Relaxed structures: WRh3

In WRh3, one Rh atom in 18 was replaced by Si, Cr or Nb. All runs used one cell of 24 atoms, in which the atoms and the lattice relaxed.

Si substituting for Rh in WRh3 (P63/mmc), 1 in 18, relaxed in r2SCAN:
24
Lattice="-5.4712 0 -4.3483 2.739 4.7088 -4.3527 2.739 -4.7088 -4.3527" pbc="T T T"
Rh -0.002 -1.566 -9.781
Rh -1.371 0.776 -9.771
Rh 1.393 0.867 -9.774
W -0.002 -3.16 -7.661
Rh -2.733 -3.153 -7.613
Rh -1.36 -0.844 -7.56
Rh 1.359 -0.833 -7.576
Rh 4.096 -0.777 -7.635
W 2.747 1.549 -7.569
W -2.733 1.57 -7.613
Rh -0.006 1.562 -7.607
Rh -1.351 3.932 -7.596
Rh 1.352 -3.842 -5.457
Rh -4.095 0.776 -5.455
W -2.789 -1.6 -5.429
W 2.795 -1.6 -5.449
Si 0.003 -1.405 -5.439
Rh -1.362 0.787 -5.436
Rh 1.368 0.787 -5.442
W 0.003 3.146 -5.439
Rh 2.746 3.143 -5.45
Rh -1.353 -0.833 -3.302
Rh 1.365 -0.844 -3.318
Rh 0.012 1.562 -3.271

Si substituting for Rh in WRh3 (P63/mmc), 1 in 18, relaxed in PBEsol:
24
Lattice="-5.4441 0 -4.3338 2.7251 4.6893 -4.3377 2.7251 -4.6893 -4.3377" pbc="T T T"
Rh -0.001 -1.558 -9.747
Rh -1.361 0.774 -9.741
Rh 1.381 0.85 -9.744
Rh -2.719 -3.139 -7.587
W -0.001 -3.145 -7.633
Rh 1.354 -0.824 -7.557
Rh 4.08 -0.775 -7.605
W -2.719 1.563 -7.587
Rh -0.003 1.554 -7.582
Rh -1.35 3.915 -7.573
Rh -1.354 -0.834 -7.542
W 2.731 1.544 -7.546
Rh 1.349 -3.839 -5.435
W -2.772 -1.591 -5.411
W 2.777 -1.591 -5.43
Si 0.003 -1.405 -5.42
Rh -4.078 0.774 -5.434
Rh -1.356 0.782 -5.418
Rh 1.361 0.782 -5.423
W 0.003 3.135 -5.42
Rh 2.732 3.132 -5.431
Rh -1.349 -0.824 -3.284
Rh 1.359 -0.834 -3.299
Rh 0.009 1.554 -3.259

Si substituting for Rh in WRh3 (P63/mmc), 1 in 18, relaxed in HSE06:
24
Lattice="-5.4489 0 -4.3187 2.7293 4.6898 -4.3248 2.7293 -4.6898 -4.3248" pbc="T T T"
Rh -0.003 -1.563 -9.715
Rh -1.364 0.77 -9.703
Rh 1.388 0.872 -9.707
W -0.003 -3.15 -7.617
Rh -2.72 -3.142 -7.563
Rh 4.077 -0.77 -7.592
W -2.72 1.566 -7.563
Rh -0.006 1.554 -7.56
Rh -1.352 -0.849 -7.497
Rh 1.354 -0.836 -7.519
W 2.74 1.54 -7.515
Rh -1.339 3.92 -7.54
Rh 1.349 -3.818 -5.424
W -2.789 -1.6 -5.391
W 2.797 -1.6 -5.416
Si 0.004 -1.369 -5.403
Rh -4.077 0.77 -5.422
Rh -1.359 0.79 -5.4
Rh 1.367 0.79 -5.407
W 0.004 3.13 -5.403
Rh 2.741 3.127 -5.416
Rh -1.346 -0.836 -3.288
Rh 1.36 -0.849 -3.31
Rh 0.014 1.554 -3.247

Cr substituting for Rh in WRh3 (P63/mmc), 1 in 18, relaxed in r2SCAN:
24
Lattice="-5.4361 0 -4.3399 2.7189 4.7319 -4.341 2.7189 -4.7319 -4.341" pbc="T T T"
Rh -0.006 -1.575 -9.76
Rh -1.362 0.784 -9.758
Rh 1.364 0.803 -9.764
Rh -2.717 -3.151 -7.596
W -0.002 -3.125 -7.552
Rh -1.348 -0.799 -7.571
Rh 1.346 -0.805 -7.578
Rh 4.077 -0.78 -7.602
W -2.717 1.583 -7.596
Rh -0.002 1.574 -7.595
W 2.723 1.607 -7.64
Rh -1.357 3.952 -7.59
Rh 1.357 -3.928 -5.429
W -2.676 -1.582 -5.427
Cr 0.001 -1.588 -5.426
W 2.677 -1.582 -5.425
Rh -4.073 0.784 -5.434
Rh -1.348 0.778 -5.427
Rh 1.35 0.778 -5.425
W 0.001 3.148 -5.426
Rh 2.727 3.157 -5.432
Rh -1.345 -0.805 -3.274
Rh 1.349 -0.799 -3.281
Rh 0.003 1.574 -3.257

Cr substituting for Rh in WRh3 (P63/mmc), 1 in 18, relaxed in PBEsol:
24
Lattice="-5.4112 0 -4.3247 2.7062 4.7088 -4.3254 2.7062 -4.7088 -4.3254" pbc="T T T"
Rh -0.005 -1.565 -9.726
Rh -1.354 0.779 -9.724
Rh 1.358 0.799 -9.729
Rh -2.705 -3.138 -7.569
Rh 1.339 -0.799 -7.551
Rh 4.061 -0.776 -7.574
W -2.705 1.574 -7.569
Rh -0.002 1.565 -7.567
W 2.71 1.595 -7.608
Rh -1.353 3.932 -7.564
W -0.002 -3.113 -7.53
Rh -1.34 -0.793 -7.545
Rh 1.349 -3.91 -5.41
W -2.666 -1.573 -5.408
Cr 0.001 -1.575 -5.406
W 2.667 -1.573 -5.405
Rh -4.056 0.779 -5.414
Rh -1.342 0.772 -5.408
Rh 1.343 0.772 -5.405
W 0.001 3.133 -5.406
Rh 2.712 3.143 -5.413
Rh -1.338 -0.799 -3.262
Rh 1.341 -0.793 -3.268
Rh 0.003 1.565 -3.246

Cr substituting for Rh in WRh3 (P63/mmc), 1 in 18, relaxed in HSE06:
24
Lattice="-5.4092 0 -4.3131 2.7064 4.7117 -4.3153 2.7064 -4.7117 -4.3153" pbc="T T T"
Rh -0.01 -1.567 -9.702
Rh -1.353 0.78 -9.698
Rh 1.355 0.8 -9.706
Rh 4.058 -0.772 -7.558
Rh 0 1.565 -7.551
W 2.711 1.599 -7.592
Rh -2.703 -3.135 -7.55
W -0.001 -3.112 -7.509
Rh -1.34 -0.799 -7.524
Rh 1.34 -0.805 -7.533
W -2.703 1.575 -7.55
Rh -1.348 3.94 -7.543
Rh 1.354 -3.911 -5.396
W -2.663 -1.575 -5.394
Cr 0.002 -1.582 -5.393
W 2.666 -1.575 -5.393
Rh -4.053 0.78 -5.402
Rh -1.342 0.779 -5.394
Rh 1.345 0.779 -5.393
W 0.002 3.134 -5.393
Rh 2.719 3.145 -5.4
Rh -1.337 -0.805 -3.253
Rh 1.343 -0.799 -3.263
Rh 0.003 1.565 -3.235

Nb substituting for Rh in WRh3 (P63/mmc), 1 in 18, relaxed in r2SCAN:
24
Lattice="-5.4717 0 -4.3761 2.7337 4.7555 -4.3734 2.7337 -4.7555 -4.3734" pbc="T T T"
Rh 1.362 0.803 -9.854
Rh -0.014 -1.581 -9.831
Rh -1.36 0.79 -9.828
Rh -2.738 -3.155 -7.656
W -0.01 -3.208 -7.704
Rh -1.38 -0.796 -7.657
Rh 1.38 -0.797 -7.67
Rh 4.111 -0.788 -7.667
W -2.738 1.582 -7.656
Rh 0.004 1.585 -7.659
W 2.74 1.548 -7.605
Rh -1.381 3.967 -7.642
Rh 1.369 -3.953 -5.456
W -2.752 -1.589 -5.461
Nb -0.002 -1.57 -5.468
W 2.748 -1.589 -5.475
Rh -4.115 0.79 -5.483
Rh -1.379 0.812 -5.481
Rh 1.375 0.812 -5.455
W -0.002 3.169 -5.468
Rh 2.744 3.175 -5.479
Rh -1.384 -0.797 -3.266
Rh 1.377 -0.796 -3.279
Rh -0.008 1.585 -3.277

Nb substituting for Rh in WRh3 (P63/mmc), 1 in 18, relaxed in PBEsol:
24
Lattice="-5.4463 0 -4.3585 2.7219 4.7316 -4.3569 2.7219 -4.7316 -4.3569" pbc="T T T"
Rh -0.011 -1.571 -9.796
Rh -1.351 0.787 -9.791
Rh 1.357 0.798 -9.812
W -0.008 -3.189 -7.673
Rh -2.724 -3.143 -7.626
Rh -1.371 -0.792 -7.628
Rh 1.371 -0.795 -7.639
Rh 4.093 -0.783 -7.637
W 2.728 1.543 -7.577
W -2.724 1.575 -7.626
Rh 0.005 1.575 -7.627
Rh -1.374 3.948 -7.614
W 2.736 -1.58 -5.453
Rh -4.098 0.787 -5.461
Rh -1.371 0.806 -5.458
Rh 2.731 3.161 -5.455
Rh 1.363 -3.934 -5.438
W -2.738 -1.58 -5.44
Nb -0.001 -1.561 -5.447
Rh 1.369 0.806 -5.435
W -0.001 3.154 -5.447
Rh -1.373 -0.795 -3.255
Rh 1.369 -0.792 -3.266
Rh -0.007 1.575 -3.266

Nb substituting for Rh in WRh3 (P63/mmc), 1 in 18, relaxed in HSE06:
24
Lattice="-5.445 0 -4.3504 2.7177 4.7369 -4.3444 2.7177 -4.7369 -4.3444" pbc="T T T"
Rh -0.021 -1.575 -9.762
Rh -1.357 0.784 -9.763
Rh 1.348 0.795 -9.797
W -0.017 -3.198 -7.645
Rh -2.726 -3.142 -7.608
Rh -1.376 -0.789 -7.605
Rh 1.373 -0.791 -7.62
Rh 4.089 -0.784 -7.617
W 2.726 1.539 -7.566
W -2.727 1.573 -7.608
Rh 0.002 1.579 -7.614
Rh -1.379 3.953 -7.593
Rh -4.096 0.784 -5.453
Rh 1.361 -3.941 -5.413
W -2.741 -1.58 -5.429
Nb -0.004 -1.565 -5.433
W 2.733 -1.58 -5.437
Rh -1.371 0.81 -5.447
Rh 1.363 0.81 -5.419
W -0.004 3.155 -5.433
Rh 2.73 3.162 -5.448
Rh 1.368 -0.789 -3.261
Rh -0.01 1.579 -3.252
Rh -1.381 -0.791 -3.246
